Relaxed structures: ZrTiIr2Co2Zn2

In ZrTiIr2Co2Zn2, one Zr atom in 4 was replaced by Na or Ta. All runs used one cell of 32 atoms, in which the atoms and the lattice relaxed.

Na substituting for Zr in ZrTiIr2Co2Zn2 (P-4m2), 1 in 4, relaxed in r2SCAN:
{"group": "I-4m2", "cell": {"a": 8.518, "c": 12.181}, "sites": [["Co", "8i", 0, 0.2484, 0.6303], ["Co", "8i", 0, 0.25, 0.1324], ["Ir", "8i", 0, 0.2494, 0.3691], ["Ir", "8i", 0, 0.2496, 0.8679], ["Na", "2a", 0, 0, 0], ["Ti", "8h", 0.2496, 0.2504, 0.75], ["Zn", "2c", 0, 0.5, 0.25], ["Zn", "2d", 0, 0.5, 0.75], ["Zn", "4e", 0, 0, 0.2483], ["Zn", "8g", 0.2469, 0.2469, 0], ["Zr", "2b", 0, 0, 0.5], ["Zr", "4f", 0, 0.5, 0.5005]]}

Na substituting for Zr in ZrTiIr2Co2Zn2 (P-4m2), 1 in 4, relaxed in PBEsol:
{"group": "I-4m2", "cell": {"a": 8.472, "c": 12.131}, "sites": [["Co", "8i", 0, 0.2486, 0.6303], ["Co", "8i", 0, 0.2504, 0.1325], ["Ir", "8i", 0, 0.2495, 0.8681], ["Ir", "8i", 0, 0.2495, 0.3692], ["Na", "2a", 0, 0, 0], ["Ti", "8h", 0.2495, 0.2505, 0.75], ["Zn", "2c", 0, 0.5, 0.25], ["Zn", "2d", 0, 0.5, 0.75], ["Zn", "4e", 0, 0, 0.2487], ["Zn", "8g", 0.2473, 0.2473, 0], ["Zr", "2b", 0, 0, 0.5], ["Zr", "4f", 0, 0.5, 0.5006]]}

Ta substituting for Zr in ZrTiIr2Co2Zn2 (P-4m2), 1 in 4, relaxed in r2SCAN:
{"group": "I-4m2", "cell": {"a": 8.502, "c": 12.222}, "sites": [["Co", "8i", 0, 0.2454, 0.1286], ["Co", "8i", 0, 0.2505, 0.6321], ["Ir", "8i", 0, 0.2454, 0.8713], ["Ir", "8i", 0, 0.2502, 0.3682], ["Ta", "2a", 0, 0, 0], ["Ti", "8h", 0.2494, 0.2506, 0.75], ["Zn", "2c", 0, 0.5, 0.25], ["Zn", "2d", 0, 0.5, 0.75], ["Zn", "4e", 0, 0, 0.2507], ["Zn", "8g", 0.2496, 0.2496, 0.5], ["Zr", "2b", 0, 0, 0.5], ["Zr", "4f", 0, 0.5, 0.5003]]}

Ta substituting for Zr in ZrTiIr2Co2Zn2 (P-4m2), 1 in 4, relaxed in PBEsol:
{"group": "I-4m2", "cell": {"a": 8.444, "c": 12.207}, "sites": [["Co", "8i", 0, 0.2456, 0.1287], ["Co", "8i", 0, 0.2506, 0.6321], ["Ir", "8i", 0, 0.2458, 0.8712], ["Ir", "8i", 0, 0.2503, 0.3683], ["Ta", "2a", 0, 0, 0], ["Ti", "8h", 0.2494, 0.2506, 0.75], ["Zn", "2c", 0, 0.5, 0.25], ["Zn", "2d", 0, 0.5, 0.75], ["Zn", "4e", 0, 0, 0.2508], ["Zn", "8g", 0.2496, 0.2496, 0.5], ["Zr", "2b", 0, 0, 0.5], ["Zr", "4f", 0, 0.5, 0.5004]]}
